Relaxed structures: CdP2

In CdP2, one Cd atom in 8 was replaced by Li, Ni or W. All runs used one cell of 24 atoms, in which the atoms and the lattice relaxed.

CdP2 (Pna21), relaxed in r2SCAN+rVV10:
{"group": "Pna2_1", "cell": {"a": 9.905, "b": 5.408, "c": 5.173}, "sites": [["Cd", "4a", 0.1528, 0.1015, 0.0007], ["P", "4a", 0.0066, 0.7275, 0.1492], ["P", "4a", 0.1202, 0.4412, 0.3462]]}

Li substituting for Cd in CdP2 (Pna21), 1 in 8, spin-polarized, relaxed in r2SCAN:
24
Lattice="0.0782 5.4122 5.1941 -0.0134 -5.4335 5.2166 9.8666 0.0832 0.0618" pbc="T T T"
P 3.746 0.367 0.854
P 9.828 -1.444 1.877
P 4.849 -1.188 1.887
Cd 8.409 0.624 2.688
Cd 3.483 2.229 2.666
P 6.137 -0.283 3.444
P 1.169 3.065 3.395
P 1.148 -2.346 3.46
P 0.027 -3.943 4.39
P 0.159 1.457 4.431
P 4.98 -4.157 4.48
P 5.028 1.252 4.507
Cd 6.448 -2.136 5.247
Li 1.555 -0.516 5.158
Cd 6.486 3.289 5.237
Cd 1.59 4.898 5.179
P 3.73 0.282 6.015
P 8.745 2.444 6.048
P 8.71 -2.968 6.103
P 0.05 -1.493 6.927
P 4.9 -1.18 7.089
Cd 8.425 0.578 7.814
Cd 3.468 2.147 7.801
P 6.18 -0.296 8.659

Li substituting for Cd in CdP2 (Pna21), 1 in 8, spin-polarized, relaxed in PBEsol:
24
Lattice="0.072 5.374 5.1267 -0.0124 -5.3956 5.1493 9.8069 0.0766 0.0564" pbc="T T T"
P 3.709 0.375 0.844
P 9.767 -1.427 1.854
P 4.811 -1.195 1.859
Cd 3.452 2.217 2.63
Cd 8.356 0.606 2.656
P 1.172 3.049 3.343
P 1.152 -2.333 3.432
P 6.11 -0.286 3.404
P 0.023 -3.949 4.335
P 4.953 -4.113 4.411
P 4.996 1.262 4.443
P 0.156 1.432 4.379
Li 1.561 -0.502 5.071
Cd 1.578 4.853 5.118
Cd 6.411 -2.123 5.179
Cd 6.443 3.273 5.174
P 3.693 0.295 5.942
P 8.638 -2.971 6.018
P 8.669 2.412 5.967
P 0.058 -1.468 6.807
P 4.866 -1.188 6.987
Cd 8.373 0.55 7.701
Cd 3.433 2.137 7.71
P 6.153 -0.302 8.549

Li substituting for Cd in CdP2 (Pna21), 1 in 8, spin-polarized, relaxed in r2SCAN+rVV10:
24
Lattice="0.0806 5.385 5.1622 -0.0145 -5.4089 5.1874 9.8376 0.0862 0.0628" pbc="T T T"
P 3.732 0.367 0.849
P 9.8 -1.424 1.871
P 4.831 -1.19 1.878
Cd 8.378 0.628 2.676
Cd 3.47 2.216 2.652
P 1.146 -2.331 3.449
P 6.121 -0.281 3.423
P 1.171 3.048 3.373
P 0.025 -3.935 4.366
P 0.164 1.439 4.409
P 4.965 -4.129 4.454
P 5.013 1.252 4.485
Li 1.557 -0.515 5.125
Cd 1.596 4.869 5.147
Cd 6.437 -2.124 5.214
Cd 6.475 3.277 5.204
P 3.711 0.275 5.978
P 8.719 2.438 6.013
P 8.681 -2.951 6.07
P 0.056 -1.478 6.883
P 4.884 -1.185 7.047
Cd 8.395 0.579 7.766
Cd 3.451 2.133 7.755
P 6.166 -0.295 8.606

Ni substituting for Cd in CdP2 (Pna21), 1 in 8, relaxed in r2SCAN:
24
Lattice="0.109 5.3325 5.1269 -0.0306 -5.4366 5.235 9.6094 0.127 0.0737" pbc="T T T"
P 3.701 0.338 0.804
P 9.56 -1.385 1.911
P 4.804 -1.191 1.87
Cd 3.455 2.16 2.562
Cd 8.144 0.674 2.668
P 1.261 2.978 3.375
P 5.937 -0.252 3.505
P 1.038 -2.111 3.692
P 0.324 1.251 4.339
P 0.01 -3.936 4.425
P 4.905 -4.171 4.475
P 4.734 1.225 4.542
Cd 6.404 3.193 5.112
Cd 1.578 4.82 5.129
Cd 6.275 -2.095 5.234
Ni 1.403 -0.551 5.216
P 8.665 2.332 5.986
P 8.47 -2.959 6.125
P 3.335 0.332 6.061
P 0.263 -1.557 6.808
P 4.619 -1.191 6.976
Cd 8.291 0.504 7.744
Cd 3.372 2.246 7.89
P 6.021 -0.402 8.501

Ni substituting for Cd in CdP2 (Pna21), 1 in 8, relaxed in PBEsol:
24
Lattice="0.1154 5.2827 5.08 -0.0323 -5.3936 5.1951 9.5423 0.1341 0.0779" pbc="T T T"
P 3.662 0.347 0.804
P 4.77 -1.198 1.844
P 9.499 -1.354 1.905
Cd 3.436 2.149 2.549
Cd 8.086 0.68 2.656
P 1.255 2.955 3.353
P 5.911 -0.264 3.474
P 1.041 -2.089 3.677
P 0.325 1.215 4.306
P 4.859 -4.116 4.433
P 0.01 -3.923 4.385
P 4.714 1.226 4.502
Cd 6.374 3.167 5.057
Cd 1.575 4.775 5.087
Cd 6.235 -2.083 5.19
Ni 1.407 -0.542 5.182
P 8.597 2.312 5.945
P 3.302 0.336 6.006
P 8.401 -2.937 6.088
P 0.26 -1.533 6.749
P 4.59 -1.19 6.911
Cd 8.23 0.503 7.685
Cd 3.347 2.224 7.814
P 5.993 -0.407 8.435

Ni substituting for Cd in CdP2 (Pna21), 1 in 8, relaxed in r2SCAN+rVV10:
24
Lattice="0.1161 5.3061 5.0977 -0.0335 -5.4173 5.2131 9.5762 0.1358 0.0775" pbc="T T T"
P 3.689 0.334 0.801
P 9.524 -1.366 1.906
P 4.794 -1.192 1.865
Cd 3.446 2.147 2.549
Cd 8.108 0.685 2.658
P 1.262 2.963 3.359
P 5.92 -0.246 3.494
P 1.033 -2.104 3.677
P 0.328 1.233 4.313
P 0.007 -3.931 4.403
P 4.889 -4.148 4.46
P 4.72 1.231 4.53
Cd 6.399 3.185 5.075
Cd 1.584 4.796 5.102
Cd 6.259 -2.082 5.21
Ni 1.407 -0.552 5.193
P 3.317 0.336 6.037
P 8.638 2.324 5.956
P 8.438 -2.94 6.104
P 0.265 -1.551 6.778
P 4.596 -1.191 6.942
Cd 8.259 0.504 7.704
Cd 3.364 2.238 7.858
P 6.005 -0.404 8.453

W substituting for Cd in CdP2 (Pna21), 1 in 8, relaxed in r2SCAN:
24
Lattice="-0.0242 5.402 5.1768 0.0285 -5.3679 5.1413 9.8461 -0.0481 0.0037" pbc="T T T"
P 3.751 0.251 0.794
P 9.819 -1.464 1.828
P 4.881 -1.281 1.821
Cd 8.351 0.519 2.601
Cd 3.348 2.046 2.598
P 1.181 3.07 3.321
P 6.095 -0.357 3.414
P 1.173 -2.217 3.529
P 5.015 -4.224 4.347
P 9.852 -3.949 4.429
P 4.91 1.151 4.427
P 0.163 1.471 4.482
W 1.526 -0.352 5.004
Cd 1.478 4.866 5.119
Cd 6.444 -2.214 5.16
Cd 6.411 3.183 5.166
P 8.692 -3 5.992
P 3.622 0.227 5.995
P 8.689 2.371 6.004
P 0.154 -1.243 6.676
P 4.82 -1.309 6.969
Cd 8.399 0.461 7.723
Cd 3.322 2.159 7.815
P 6.105 -0.368 8.486

W substituting for Cd in CdP2 (Pna21), 1 in 8, relaxed in PBEsol:
24
Lattice="-0.0257 5.3547 5.1264 0.0517 -5.3228 5.0932 9.7731 -0.0708 0.0244" pbc="T T T"
P 3.713 0.243 0.817
P 9.758 -1.458 1.827
P 4.847 -1.303 1.817
Cd 8.301 0.496 2.596
Cd 3.293 1.982 2.634
P 1.162 3.078 3.278
P 6.078 -0.391 3.402
P 1.188 -2.191 3.499
P 4.994 -4.196 4.311
P 9.791 -3.957 4.4
P 4.897 1.127 4.406
P 0.148 1.488 4.432
W 1.552 -0.305 4.899
Cd 6.414 -2.226 5.133
Cd 6.367 3.146 5.131
Cd 1.472 4.832 5.071
P 8.645 -2.993 5.961
P 3.613 0.202 5.966
P 8.597 2.331 5.977
P 0.196 -1.189 6.547
P 4.791 -1.356 6.926
Cd 8.356 0.426 7.66
Cd 3.299 2.116 7.753
P 6.089 -0.4 8.421

W substituting for Cd in CdP2 (Pna21), 1 in 8, relaxed in r2SCAN+rVV10:
24
Lattice="-0.026 5.3783 5.1457 0.0347 -5.3429 5.1088 9.8238 -0.0553 0.0079" pbc="T T T"
P 3.742 0.242 0.793
P 9.798 -1.453 1.822
P 4.869 -1.291 1.816
Cd 8.33 0.515 2.596
Cd 3.325 2.018 2.594
P 1.177 3.068 3.296
P 6.087 -0.36 3.396
P 1.175 -2.211 3.504
P 5.01 -4.203 4.32
P 9.83 -3.945 4.405
P 4.906 1.147 4.408
P 0.161 1.475 4.455
W 1.536 -0.338 4.956
Cd 6.439 -2.208 5.133
Cd 6.403 3.169 5.137
Cd 1.478 4.85 5.088
P 8.676 -2.988 5.962
P 3.622 0.214 5.965
P 8.662 2.361 5.972
P 0.164 -1.226 6.624
P 4.81 -1.324 6.936
Cd 8.379 0.451 7.673
Cd 3.304 2.134 7.766
P 6.099 -0.371 8.434
